Relaxed structures: ScInO3

In ScInO3, every Sc atom was replaced by Al, Ga or Lu. Each began in the structure of ScInO3, and the atoms and the lattice relaxed within its symmetry.

LuInO3 (R-3c), unstable to distortion according to a learned potential, relaxed in r2SCAN:
{"group": "R-3c", "cell": {"a": 5.688, "c": 14.807}, "sites": [["In", "6a", 0, 0, 0.25], ["Lu", "6b", 0, 0, 0], ["O", "18e", 0, 0.3565, 0.25]]}

LuInO3 (R-3c), unstable to distortion according to a learned potential, relaxed in PBE:
{"group": "R-3c", "cell": {"a": 5.735, "c": 15.06}, "sites": [["In", "6a", 0, 0, 0.25], ["Lu", "6b", 0, 0, 0], ["O", "18e", 0, 0.357, 0.75]]}

AlInO3 (R-3c), held on the lattice of ScInO3, relaxed in r2SCAN:
{"group": "R-3c", "cell": {"a": 5.509, "c": 14.064}, "sites": [["Al", "6b", 0, 0, 0], ["In", "6a", 0, 0, 0.25], ["O", "18e", 0, 0.3869, 0.25]]}

AlInO3 (R-3c), held on the lattice of ScInO3, relaxed in PBE:
{"group": "R-3c", "cell": {"a": 5.55, "c": 14.263}, "sites": [["Al", "6b", 0, 0, 0], ["In", "6a", 0, 0, 0.25], ["O", "18e", 0, 0.3872, 0.25]]}
